Relaxed structures: WPd4

Films of WPd4 with (001) faces were cut to different thicknesses. Each has the bulk's composition, and bare surfaces. The in-plane lattice was held at the bulk's, and all atoms relaxed.

The (001) surface of WPd4 (I4/m), 3.8 Å film, relaxed in r2SCAN:
10
Lattice="6.2155 0 0 0 6.2155 0 0 0 14.9107" pbc="T T F"
Pd 2.137 0.97 6.383
Pd 5.245 2.137 6.383
Pd 0.97 4.078 6.383
Pd 4.078 5.245 6.383
W 0 0 7.455
W 3.108 3.108 7.455
Pd 4.078 0.97 8.528
Pd 0.97 2.137 8.528
Pd 5.245 4.078 8.528
Pd 2.137 5.245 8.528

The (001) surface of WPd4 (I4/m), 3.8 Å film, relaxed in PBEsol:
10
Lattice="6.1669 0 0 0 6.1669 0 0 0 14.9107" pbc="T T F"
Pd 2.124 0.96 6.388
Pd 5.207 2.124 6.388
Pd 0.96 4.043 6.388
Pd 4.043 5.207 6.388
W 0 0 7.455
W 3.083 3.083 7.455
Pd 4.043 0.96 8.523
Pd 0.96 2.124 8.523
Pd 5.207 4.043 8.523
Pd 2.124 5.207 8.523

The (001) surface of WPd4 (I4/m), 5.7 Å film, relaxed in r2SCAN:
15
Lattice="6.2155 0 0 0 6.2155 0 0 0 16.8214" pbc="T T F"
Pd 1.879 0.84 6.428
Pd 5.376 1.879 6.428
Pd 0.84 4.336 6.428
Pd 4.336 5.376 6.428
W 3.108 3.108 7.091
W 0 0 8.411
Pd 3.837 1.034 8.411
Pd 1.034 2.378 8.411
Pd 5.182 3.837 8.411
Pd 2.378 5.182 8.411
W 3.108 3.108 9.731
Pd 1.879 0.84 10.393
Pd 5.376 1.879 10.393
Pd 0.84 4.336 10.393
Pd 4.336 5.376 10.393

The (001) surface of WPd4 (I4/m), 5.7 Å film, relaxed in PBEsol (doubtful: this method may have relaxed the cell to another structure than the given one):
15
Lattice="6.1669 0 0 0 6.1669 0 0 0 16.8214" pbc="T T F"
Pd 1.845 0.766 6.467
Pd 5.401 1.845 6.467
Pd 0.766 4.322 6.467
Pd 4.322 5.401 6.467
W 3.083 3.083 6.819
W 0 0 8.411
Pd 3.709 1.163 8.411
Pd 1.163 2.458 8.411
Pd 5.004 3.709 8.411
Pd 2.458 5.004 8.411
W 3.083 3.083 10.003
Pd 1.845 0.766 10.354
Pd 5.401 1.845 10.354
Pd 0.766 4.322 10.354
Pd 4.322 5.401 10.354

The (001) surface of WPd4 (I4/m), 7.6 Å film, relaxed in r2SCAN:
20
Lattice="6.2155 0 0 0 6.2155 0 0 0 18.7321" pbc="T T F"
Pd 1.882 0.741 6.45
Pd 5.475 1.882 6.45
Pd 0.741 4.334 6.45
Pd 4.334 5.475 6.45
W 3.108 3.108 6.787
W 0 0 8.286
Pd 3.743 1.251 8.413
Pd 1.251 2.472 8.413
Pd 4.965 3.743 8.413
Pd 2.472 4.965 8.413
Pd 1.857 0.635 10.319
Pd 5.58 1.857 10.319
Pd 0.635 4.359 10.319
Pd 4.359 5.58 10.319
W 3.108 3.108 10.446
W 0 0 11.945
Pd 3.848 1.226 12.282
Pd 1.226 2.367 12.282
Pd 4.99 3.848 12.282
Pd 2.367 4.99 12.282

The (001) surface of WPd4 (I4/m), 7.6 Å film, relaxed in PBEsol:
20
Lattice="6.1669 0 0 0 6.1669 0 0 0 18.7321" pbc="T T F"
Pd 1.866 0.722 6.475
Pd 5.445 1.866 6.475
Pd 0.722 4.3 6.475
Pd 4.3 5.445 6.475
W 3.083 3.083 6.768
W 0 0 8.292
Pd 3.707 1.244 8.418
Pd 1.244 2.459 8.418
Pd 4.923 3.707 8.418
Pd 2.459 4.923 8.418
Pd 1.84 0.624 10.314
Pd 5.543 1.84 10.314
Pd 0.624 4.327 10.314
Pd 4.327 5.543 10.314
W 3.083 3.083 10.44
W 0 0 11.964
Pd 3.806 1.217 12.257
Pd 1.217 2.361 12.257
Pd 4.95 3.806 12.257
Pd 2.361 4.95 12.257

The (001) surface of WPd4 (I4/m), 9.6 Å film, relaxed in r2SCAN:
25
Lattice="6.2155 0 0 0 6.2155 0 0 0 20.6428" pbc="T T F"
Pd 1.862 0.771 6.428
Pd 5.444 1.862 6.428
Pd 0.771 4.354 6.428
Pd 4.354 5.444 6.428
W 3.108 3.108 6.774
W 0 0 8.353
Pd 3.726 1.239 8.402
Pd 1.239 2.49 8.402
Pd 4.976 3.726 8.402
Pd 2.49 4.976 8.402
Pd 1.805 0.65 10.321
Pd 5.565 1.805 10.321
W 3.108 3.108 10.321
Pd 0.65 4.411 10.321
Pd 4.411 5.565 10.321
Pd 3.726 1.239 12.241
Pd 1.239 2.49 12.241
Pd 4.976 3.726 12.241
Pd 2.49 4.976 12.241
W 0 0 12.289
W 3.108 3.108 13.869
Pd 1.862 0.771 14.215
Pd 5.444 1.862 14.215
Pd 0.771 4.354 14.215
Pd 4.354 5.444 14.215

The (001) surface of WPd4 (I4/m), 9.6 Å film, relaxed in PBEsol:
25
Lattice="6.1669 0 0 0 6.1669 0 0 0 20.6428" pbc="T T F"
Pd 1.85 0.746 6.458
Pd 5.421 1.85 6.458
Pd 0.746 4.317 6.458
Pd 4.317 5.421 6.458
W 3.083 3.083 6.76
W 0 0 8.354
Pd 3.695 1.233 8.41
Pd 1.233 2.472 8.41
Pd 4.934 3.695 8.41
Pd 2.472 4.934 8.41
Pd 1.795 0.641 10.321
Pd 5.526 1.795 10.321
W 3.083 3.083 10.321
Pd 0.641 4.372 10.321
Pd 4.372 5.526 10.321
Pd 3.695 1.233 12.233
Pd 1.233 2.472 12.233
Pd 4.934 3.695 12.233
Pd 2.472 4.934 12.233
W 0 0 12.289
W 3.083 3.083 13.883
Pd 1.85 0.746 14.185
Pd 5.421 1.85 14.185
Pd 0.746 4.317 14.185
Pd 4.317 5.421 14.185
